Relaxed structures: Au5Cu4Ge

Films of Au5Cu4Ge with (110) faces were cut to different thicknesses. Each has the bulk's composition, and bare surfaces. Indices refer to the conventional cell of the ordered crystal (P4/mmm). The in-plane lattice was held at the bulk's, and all atoms relaxed.

Au5Cu4Ge (P4/mmm), relaxed in r2SCAN:
{"group": "P4/mmm", "cell": {"a": 3.101, "c": 15.842}, "sites": [["Au", "1c", 0.5, 0.5, 0], ["Au", "2h", 0.5, 0.5, 0.1906], ["Au", "2h", 0.5, 0.5, 0.3821], ["Cu", "2g", 0, 0, 0.0952], ["Cu", "2g", 0, 0, 0.285], ["Ge", "1b", 0, 0, 0.5]]}

The (110) surface of Au5Cu4Ge (P4/mmm), 4.4 Å film, relaxed in r2SCAN:
20
Lattice="15.838 0 0 0 4.3864 0 0 0 15.1956" pbc="T T F"
Au 0 0 6.18
Au 2.784 0 6.193
Au 13.054 0 6.193
Cu 4.049 2.193 6.548
Cu 11.789 2.193 6.548
Au 5.626 0 6.626
Au 10.212 0 6.626
Cu 1.375 2.193 6.713
Cu 14.463 2.193 6.713
Ge 7.919 2.193 6.921
Ge 7.919 0 8.274
Cu 1.375 0 8.482
Cu 14.463 0 8.482
Cu 4.049 0 8.648
Cu 11.789 0 8.648
Au 5.626 2.193 8.57
Au 10.212 2.193 8.57
Au 0 2.193 9.016
Au 2.784 2.193 9.002
Au 13.054 2.193 9.002

The (110) surface of Au5Cu4Ge (P4/mmm), 4.4 Å film, relaxed in PBEsol:
20
Lattice="15.4253 0 0 0 4.3912 0 0 0 15.1956" pbc="T T F"
Au 0 0 6.288
Au 2.878 0 6.318
Au 12.548 0 6.318
Ge 7.713 2.196 6.392
Au 5.952 0 6.606
Au 9.473 0 6.606
Cu 4.254 2.196 6.642
Cu 11.171 2.196 6.642
Cu 1.42 2.196 6.675
Cu 14.006 2.196 6.675
Cu 1.42 0 8.521
Cu 14.006 0 8.521
Cu 4.254 0 8.554
Cu 11.171 0 8.554
Au 5.952 2.196 8.59
Au 9.473 2.196 8.59
Ge 7.713 0 8.803
Au 0 2.196 8.908
Au 2.878 2.196 8.877
Au 12.548 2.196 8.877

The (110) surface of Au5Cu4Ge (P4/mmm), 6.6 Å film, relaxed in r2SCAN:
30
Lattice="15.838 0 0 0 4.3864 0 0 0 17.3912" pbc="T T F"
Ge 7.919 2.193 6.385
Au 0 0 6.525
Au 3.026 0 6.535
Au 12.812 0 6.535
Cu 1.516 2.193 6.538
Cu 14.322 2.193 6.538
Au 6.048 0 6.559
Au 9.79 0 6.559
Cu 4.541 2.193 6.602
Cu 11.297 2.193 6.602
Cu 1.512 0 8.696
Cu 4.547 0 8.696
Ge 7.919 0 8.696
Cu 11.291 0 8.696
Cu 14.326 0 8.696
Au 0 2.193 8.696
Au 3.025 2.193 8.696
Au 6.231 2.193 8.696
Au 9.607 2.193 8.696
Au 12.814 2.193 8.696
Au 6.048 0 10.832
Au 9.79 0 10.832
Cu 4.541 2.193 10.789
Cu 11.297 2.193 10.789
Au 0 0 10.866
Au 3.026 0 10.856
Au 12.812 0 10.856
Cu 1.516 2.193 10.853
Cu 14.322 2.193 10.853
Ge 7.919 2.193 11.006

The (110) surface of Au5Cu4Ge (P4/mmm), 6.6 Å film, relaxed in PBEsol:
30
Lattice="15.4253 0 0 0 4.3912 0 0 0 17.3912" pbc="T T F"
Ge 7.713 2.196 6.404
Au 0 0 6.536
Au 2.953 0 6.543
Au 12.472 0 6.543
Cu 1.479 2.196 6.532
Cu 13.947 2.196 6.532
Au 5.915 0 6.554
Au 9.51 0 6.554
Cu 4.425 2.196 6.577
Cu 11 2.196 6.577
Cu 1.478 0 8.696
Cu 4.443 0 8.696
Ge 7.713 0 8.696
Cu 10.983 0 8.696
Cu 13.947 0 8.696
Au 0 2.196 8.696
Au 2.957 2.196 8.696
Au 6.057 2.196 8.696
Au 9.368 2.196 8.696
Au 12.468 2.196 8.696
Au 2.953 0 10.848
Au 5.915 0 10.837
Au 9.51 0 10.837
Au 12.472 0 10.848
Cu 4.425 2.196 10.814
Cu 11 2.196 10.814
Au 0 0 10.855
Cu 1.479 2.196 10.86
Cu 13.947 2.196 10.86
Ge 7.713 2.196 10.987

The (110) surface of Au5Cu4Ge (P4/mmm), 8.8 Å film, relaxed in r2SCAN:
40
Lattice="15.838 0 0 0 4.3864 0 0 0 19.5868" pbc="T T F"
Au 0 0 6.401
Ge 7.919 2.193 6.447
Au 3.013 0 6.477
Au 5.958 0 6.544
Au 9.88 0 6.544
Au 12.825 0 6.477
Cu 1.51 2.193 6.593
Cu 4.459 2.193 6.646
Cu 11.379 2.193 6.646
Cu 14.328 2.193 6.593
Ge 7.919 0 8.501
Cu 1.476 0 8.571
Cu 14.362 0 8.571
Cu 4.528 0 8.711
Cu 11.31 0 8.711
Au 6.153 2.193 8.738
Au 9.685 2.193 8.738
Au 0 2.193 8.789
Au 2.968 2.193 8.798
Au 12.87 2.193 8.798
Au 0 0 10.798
Au 2.968 0 10.789
Au 6.153 0 10.848
Au 9.685 0 10.848
Au 12.87 0 10.789
Cu 4.528 2.193 10.876
Cu 11.31 2.193 10.876
Cu 1.476 2.193 11.016
Cu 14.362 2.193 11.016
Ge 7.919 2.193 11.085
Cu 4.459 0 12.941
Cu 11.379 0 12.941
Cu 1.51 0 12.993
Cu 14.328 0 12.993
Au 5.958 2.193 13.043
Au 9.88 2.193 13.043
Ge 7.919 0 13.139
Au 3.013 2.193 13.11
Au 12.825 2.193 13.11
Au 0 2.193 13.186

The (110) surface of Au5Cu4Ge (P4/mmm), 8.8 Å film, relaxed in PBEsol:
40
Lattice="15.4253 0 0 0 4.3912 0 0 0 19.5868" pbc="T T F"
Au 0 0 6.439
Ge 7.713 2.196 6.43
Au 2.945 0 6.489
Au 5.874 0 6.526
Au 9.551 0 6.526
Au 12.481 0 6.489
Cu 1.483 2.196 6.588
Cu 4.372 2.196 6.619
Cu 11.053 2.196 6.619
Cu 13.942 2.196 6.588
Cu 1.456 0 8.602
Ge 7.713 0 8.585
Cu 13.969 0 8.602
Cu 4.437 0 8.686
Cu 10.988 0 8.686
Au 5.997 2.196 8.727
Au 9.429 2.196 8.727
Au 0 2.196 8.78
Au 2.929 2.196 8.794
Au 12.497 2.196 8.794
Au 0 0 10.807
Au 2.929 0 10.793
Au 12.497 0 10.793
Au 5.997 0 10.86
Au 9.429 0 10.86
Cu 4.437 2.196 10.901
Cu 10.988 2.196 10.901
Cu 1.456 2.196 10.984
Ge 7.713 2.196 11.001
Cu 13.969 2.196 10.984
Cu 1.483 0 12.999
Cu 4.372 0 12.968
Cu 11.053 0 12.968
Cu 13.942 0 12.999
Au 0 2.196 13.148
Au 2.945 2.196 13.098
Au 5.874 2.196 13.061
Au 9.551 2.196 13.061
Au 12.481 2.196 13.098
Ge 7.713 0 13.156
